Relaxed structures: MnFe8Ni3

Hydrostatic pressure was applied to MnFe8Ni3. The atoms and the lattice relaxed at each pressure.

MnFe8Ni3 (Pmmm), spin-polarized, relaxed in r2SCAN (our DFT code):
{"group": "Pmmm", "cell": {"a": 4.02, "b": 4.051, "c": 8.631}, "sites": [["Fe", "1f", 0.5, 0.5, 0], ["Fe", "1g", 0, 0.5, 0.5], ["Fe", "2r", 0, 0.5, 0.1659], ["Fe", "2s", 0.5, 0, 0.1663], ["Fe", "2t", 0.5, 0.5, 0.3276], ["Mn", "1d", 0.5, 0, 0.5], ["Ni", "1a", 0, 0, 0], ["Ni", "2q", 0, 0, 0.331]]}

MnFe8Ni3 (Pmmm), spin-polarized, relaxed in HSE06 (our DFT code):
{"group": "Pmmm", "cell": {"a": 4.1, "b": 4.231, "c": 8.607}, "sites": [["Fe", "1f", 0.5, 0.5, 0], ["Fe", "1g", 0, 0.5, 0.5], ["Fe", "2r", 0, 0.5, 0.1645], ["Fe", "2s", 0.5, 0, 0.1657], ["Fe", "2t", 0.5, 0.5, 0.3227], ["Mn", "1d", 0.5, 0, 0.5], ["Ni", "1a", 0, 0, 0], ["Ni", "2q", 0, 0, 0.3288]]}

MnFe8Ni3 (Pmmm), spin-polarized, relaxed in HSE03 (our DFT code):
{"group": "Pmmm", "cell": {"a": 4.101, "b": 4.227, "c": 8.615}, "sites": [["Fe", "1f", 0.5, 0.5, 0], ["Fe", "1g", 0, 0.5, 0.5], ["Fe", "2r", 0, 0.5, 0.1645], ["Fe", "2s", 0.5, 0, 0.1659], ["Fe", "2t", 0.5, 0.5, 0.323], ["Mn", "1d", 0.5, 0, 0.5], ["Ni", "1a", 0, 0, 0], ["Ni", "2q", 0, 0, 0.3287]]}

MnFe8Ni3 (Pmmm), at 2.5 GPa, spin-polarized, relaxed in r2SCAN (our DFT code):
{"group": "Pmmm", "cell": {"a": 4.003, "b": 4.03, "c": 8.59}, "sites": [["Fe", "1f", 0.5, 0.5, 0], ["Fe", "1g", 0, 0.5, 0.5], ["Fe", "2r", 0, 0.5, 0.166], ["Fe", "2s", 0.5, 0, 0.1663], ["Fe", "2t", 0.5, 0.5, 0.328], ["Mn", "1d", 0.5, 0, 0.5], ["Ni", "1a", 0, 0, 0], ["Ni", "2q", 0, 0, 0.3313]]}

MnFe8Ni3 (Pmmm), at 2.5 GPa, spin-polarized, relaxed in PBEsol (VASP):
{"group": "Pmmm", "cell": {"a": 3.908, "b": 3.92, "c": 8.611}, "sites": [["Fe", "1f", 0.5, 0.5, 0], ["Fe", "1g", 0, 0.5, 0.5], ["Fe", "2r", 0, 0.5, 0.166], ["Fe", "2s", 0.5, 0, 0.1662], ["Fe", "2t", 0.5, 0.5, 0.3305], ["Mn", "1d", 0.5, 0, 0.5], ["Ni", "1a", 0, 0, 0], ["Ni", "2q", 0, 0, 0.3321]]}

MnFe8Ni3 (Pmmm), at 2.5 GPa, spin-polarized, relaxed in HSE06 (our DFT code):
{"group": "Pmmm", "cell": {"a": 4.079, "b": 4.116, "c": 8.667}, "sites": [["Fe", "1f", 0.5, 0.5, 0], ["Fe", "1g", 0, 0.5, 0.5], ["Fe", "2r", 0, 0.5, 0.165], ["Fe", "2s", 0.5, 0, 0.1661], ["Fe", "2t", 0.5, 0.5, 0.3213], ["Mn", "1d", 0.5, 0, 0.5], ["Ni", "1a", 0, 0, 0], ["Ni", "2q", 0, 0, 0.3321]]}

MnFe8Ni3 (Pmmm), at 2.5 GPa, spin-polarized, relaxed in HSE03 (our DFT code):
{"group": "Pmmm", "cell": {"a": 4.081, "b": 4.118, "c": 8.664}, "sites": [["Fe", "1f", 0.5, 0.5, 0], ["Fe", "1g", 0, 0.5, 0.5], ["Fe", "2r", 0, 0.5, 0.1649], ["Fe", "2s", 0.5, 0, 0.1661], ["Fe", "2t", 0.5, 0.5, 0.3219], ["Mn", "1d", 0.5, 0, 0.5], ["Ni", "1a", 0, 0, 0], ["Ni", "2q", 0, 0, 0.3318]]}

MnFe8Ni3 (Pmmm), at 5 GPa, spin-polarized, relaxed in r2SCAN (our DFT code):
{"group": "Pmmm", "cell": {"a": 3.989, "b": 4.014, "c": 8.546}, "sites": [["Fe", "1f", 0.5, 0.5, 0], ["Fe", "1g", 0, 0.5, 0.5], ["Fe", "2r", 0, 0.5, 0.1661], ["Fe", "2s", 0.5, 0, 0.1663], ["Fe", "2t", 0.5, 0.5, 0.3284], ["Mn", "1d", 0.5, 0, 0.5], ["Ni", "1a", 0, 0, 0], ["Ni", "2q", 0, 0, 0.3315]]}

MnFe8Ni3 (Pmmm), at 5 GPa, spin-polarized, relaxed in PBEsol (VASP):
{"group": "Pmmm", "cell": {"a": 3.89, "b": 3.901, "c": 8.587}, "sites": [["Fe", "1f", 0.5, 0.5, 0], ["Fe", "1g", 0, 0.5, 0.5], ["Fe", "2r", 0, 0.5, 0.166], ["Fe", "2s", 0.5, 0, 0.1662], ["Fe", "2t", 0.5, 0.5, 0.3308], ["Mn", "1d", 0.5, 0, 0.5], ["Ni", "1a", 0, 0, 0], ["Ni", "2q", 0, 0, 0.3321]]}

MnFe8Ni3 (Pmmm), at 5 GPa, spin-polarized, relaxed in HSE06 (our DFT code):
{"group": "Pmmm", "cell": {"a": 4.064, "b": 4.098, "c": 8.587}, "sites": [["Fe", "1f", 0.5, 0.5, 0], ["Fe", "1g", 0, 0.5, 0.5], ["Fe", "2r", 0, 0.5, 0.1651], ["Fe", "2s", 0.5, 0, 0.1664], ["Fe", "2t", 0.5, 0.5, 0.3226], ["Mn", "1d", 0.5, 0, 0.5], ["Ni", "1a", 0, 0, 0], ["Ni", "2q", 0, 0, 0.3321]]}

MnFe8Ni3 (Pmmm), at 5 GPa, spin-polarized, relaxed in HSE03 (our DFT code):
{"group": "Pmmm", "cell": {"a": 4.065, "b": 4.1, "c": 8.594}, "sites": [["Fe", "1f", 0.5, 0.5, 0], ["Fe", "1g", 0, 0.5, 0.5], ["Fe", "2r", 0, 0.5, 0.165], ["Fe", "2s", 0.5, 0, 0.1663], ["Fe", "2t", 0.5, 0.5, 0.323], ["Mn", "1d", 0.5, 0, 0.5], ["Ni", "1a", 0, 0, 0], ["Ni", "2q", 0, 0, 0.3318]]}

MnFe8Ni3 (Pmmm), at 7.5 GPa, spin-polarized, relaxed in r2SCAN (our DFT code):
{"group": "Pmmm", "cell": {"a": 3.975, "b": 3.999, "c": 8.509}, "sites": [["Fe", "1f", 0.5, 0.5, 0], ["Fe", "1g", 0, 0.5, 0.5], ["Fe", "2r", 0, 0.5, 0.1661], ["Fe", "2s", 0.5, 0, 0.1663], ["Fe", "2t", 0.5, 0.5, 0.3286], ["Mn", "1d", 0.5, 0, 0.5], ["Ni", "1a", 0, 0, 0], ["Ni", "2q", 0, 0, 0.3315]]}

MnFe8Ni3 (Pmmm), at 7.5 GPa, spin-polarized, relaxed in PBEsol (VASP):
{"group": "Pmmm", "cell": {"a": 3.874, "b": 3.885, "c": 8.561}, "sites": [["Fe", "1f", 0.5, 0.5, 0], ["Fe", "1g", 0, 0.5, 0.5], ["Fe", "2r", 0, 0.5, 0.1661], ["Fe", "2s", 0.5, 0, 0.1663], ["Fe", "2t", 0.5, 0.5, 0.3311], ["Mn", "1d", 0.5, 0, 0.5], ["Ni", "1a", 0, 0, 0], ["Ni", "2q", 0, 0, 0.3322]]}

MnFe8Ni3 (Pmmm), at 7.5 GPa, spin-polarized, relaxed in HSE06 (our DFT code):
{"group": "Pmmm", "cell": {"a": 4.047, "b": 4.081, "c": 8.536}, "sites": [["Fe", "1f", 0.5, 0.5, 0], ["Fe", "1g", 0, 0.5, 0.5], ["Fe", "2r", 0, 0.5, 0.1651], ["Fe", "2s", 0.5, 0, 0.1665], ["Fe", "2t", 0.5, 0.5, 0.3233], ["Mn", "1d", 0.5, 0, 0.5], ["Ni", "1a", 0, 0, 0], ["Ni", "2q", 0, 0, 0.332]]}

MnFe8Ni3 (Pmmm), at 7.5 GPa, spin-polarized, relaxed in HSE03 (our DFT code):
{"group": "Pmmm", "cell": {"a": 4.047, "b": 4.083, "c": 8.544}, "sites": [["Fe", "1f", 0.5, 0.5, 0], ["Fe", "1g", 0, 0.5, 0.5], ["Fe", "2r", 0, 0.5, 0.1652], ["Fe", "2s", 0.5, 0, 0.1664], ["Fe", "2t", 0.5, 0.5, 0.3235], ["Mn", "1d", 0.5, 0, 0.5], ["Ni", "1a", 0, 0, 0], ["Ni", "2q", 0, 0, 0.3319]]}

MnFe8Ni3 (Pmmm), at 10 GPa, spin-polarized, relaxed in r2SCAN (our DFT code):
{"group": "Pmmm", "cell": {"a": 3.96, "b": 3.984, "c": 8.479}, "sites": [["Fe", "1f", 0.5, 0.5, 0], ["Fe", "1g", 0, 0.5, 0.5], ["Fe", "2r", 0, 0.5, 0.1661], ["Fe", "2s", 0.5, 0, 0.1663], ["Fe", "2t", 0.5, 0.5, 0.3288], ["Mn", "1d", 0.5, 0, 0.5], ["Ni", "1a", 0, 0, 0], ["Ni", "2q", 0, 0, 0.3316]]}

MnFe8Ni3 (Pmmm), at 10 GPa, spin-polarized, relaxed in PBEsol (VASP):
{"group": "Pmmm", "cell": {"a": 3.857, "b": 3.869, "c": 8.538}, "sites": [["Fe", "1f", 0.5, 0.5, 0], ["Fe", "1g", 0, 0.5, 0.5], ["Fe", "2r", 0, 0.5, 0.1662], ["Fe", "2s", 0.5, 0, 0.1663], ["Fe", "2t", 0.5, 0.5, 0.3313], ["Mn", "1d", 0.5, 0, 0.5], ["Ni", "1a", 0, 0, 0], ["Ni", "2q", 0, 0, 0.3323]]}

MnFe8Ni3 (Pmmm), at 10 GPa, spin-polarized, relaxed in HSE06 (our DFT code):
{"group": "Pmmm", "cell": {"a": 4.03, "b": 4.064, "c": 8.497}, "sites": [["Fe", "1f", 0.5, 0.5, 0], ["Fe", "1g", 0, 0.5, 0.5], ["Fe", "2r", 0, 0.5, 0.1652], ["Fe", "2s", 0.5, 0, 0.1665], ["Fe", "2t", 0.5, 0.5, 0.3237], ["Mn", "1d", 0.5, 0, 0.5], ["Ni", "1a", 0, 0, 0], ["Ni", "2q", 0, 0, 0.332]]}

MnFe8Ni3 (Pmmm), at 10 GPa, spin-polarized, relaxed in HSE03 (our DFT code):
{"group": "Pmmm", "cell": {"a": 4.03, "b": 4.065, "c": 8.502}, "sites": [["Fe", "1f", 0.5, 0.5, 0], ["Fe", "1g", 0, 0.5, 0.5], ["Fe", "2r", 0, 0.5, 0.1653], ["Fe", "2s", 0.5, 0, 0.1665], ["Fe", "2t", 0.5, 0.5, 0.324], ["Mn", "1d", 0.5, 0, 0.5], ["Ni", "1a", 0, 0, 0], ["Ni", "2q", 0, 0, 0.3319]]}
